VSClBr (Imm2)

The starting structure is that of VOCl2 (Immm), with O replaced by S and half of the Cl replaced by Br in one ordered arrangement.

PBE+D3(BJ): plane-wave DFT (VASP), gave the structure
rSCAN: meta-GGA DFT (VASP), at the PBE+D3(BJ) geometry

Computing times, on virtual CPUs of a shared server
Method | k-points | One run
PBE+D3(BJ) (VASP) | 12×12×12 | 5.1 min on 8 CPUs
rSCAN (VASP) | 12×12×12 | 18 min on 6 CPUs
One run is the wall time to compute the 4-atom cell from scratch, at fixed geometry with those k-points, plus any analysis of its bands, orbitals and charges, which differs between methods.

A machine-learned potential finds that this structure, once disturbed, distorts and gains at least 39 meV per atom. The density of states is a broadened average over interpolated bands, and can be 20% or more from the value at the Fermi level itself. PBE+D3(BJ) often misses the gap of magnetic compounds like this one. The formation energy's elemental references include the Br2 molecule and the S8 molecule. The Fermi velocity is from interpolated bands, which at times puts it 10 to 20% too low. Bulk VSClBr was computed with parallel spins. At its relaxed geometry under PBE+D3(BJ), the lower of two antiparallel starts ends within 15 meV per magnetic atom, so the true order is left open.

data_VSClBr
_symmetry_space_group_name_H-M 'Imm2'
_symmetry_Int_Tables_number 44
_cell_length_a 3.545
_cell_length_b 4.465
_cell_length_c 11.339
_cell_angle_alpha 90
_cell_angle_beta 90
_cell_angle_gamma 90
loop_
_atom_site_label
_atom_site_fract_x
_atom_site_fract_y
_atom_site_fract_z
S1 0 0 0.9946
Cl1 0 0 0.3531
V1 0.5 0 0.4961
Br1 0 0 0.6563

Property | PBE+D3(BJ) | rSCAN
Formation energy (eV/atom) | −0.877 | n/a
Spin moment per atom (μB) | 0.25 | 0.25
Volume per atom (Å³) | 22.43 | n/a
Density of states at E_F (states/eV per atom) | 0.60 | 0.25
Mean Fermi velocity (10⁵ m/s) | 1.3 | 1.8

It has no band gap in PBE+D3(BJ), and the states at the Fermi level are mainly V d.